Relaxed structures: MgLa2NbO6

In MgLa2NbO6, every Nb atom was replaced by Mo or Ta. Each began in the structure of MgLa2NbO6, and the atoms and the lattice relaxed within its symmetry.

MgLa2NbO6 (R-3), relaxed in PBEsol (VASP):
{"group": "R-3", "cell": {"a": 5.722, "c": 13.202}, "sites": [["La", "6c", 0, 0, 0.2527], ["Mg", "3a", 0, 0, 0], ["Nb", "3b", 0, 0, 0.5], ["O", "18f", 0.0008, 0.5824, 0.2482]]}

MgLa2MoO6 (R-3), spin-polarized, unstable to distortion according to a learned potential, relaxed in r2SCAN (VASP):
{"group": "R-3", "cell": {"a": 5.679, "c": 13.463}, "sites": [["La", "6c", 0, 0, 0.2498], ["Mg", "3a", 0, 0, 0], ["Mo", "3b", 0, 0, 0.5], ["O", "18f", 0.0014, 0.5792, 0.2491]]}

MgLa2MoO6 (R-3), spin-polarized, unstable to distortion according to a learned potential, relaxed in PBEsol (VASP):
{"group": "R-3", "cell": {"a": 5.652, "c": 13.355}, "sites": [["La", "6c", 0, 0, 0.2502], ["Mg", "3a", 0, 0, 0], ["Mo", "3b", 0, 0, 0.5], ["O", "18f", 0.0025, 0.5804, 0.2492]]}

MgLa2TaO6 (R-3), relaxed in PBEsol (VASP):
{"group": "R-3", "cell": {"a": 5.738, "c": 13.164}, "sites": [["La", "6c", 0, 0, 0.2533], ["Mg", "3a", 0, 0, 0], ["O", "18f", 0.0008, 0.5817, 0.2479], ["Ta", "3b", 0, 0, 0.5]]}
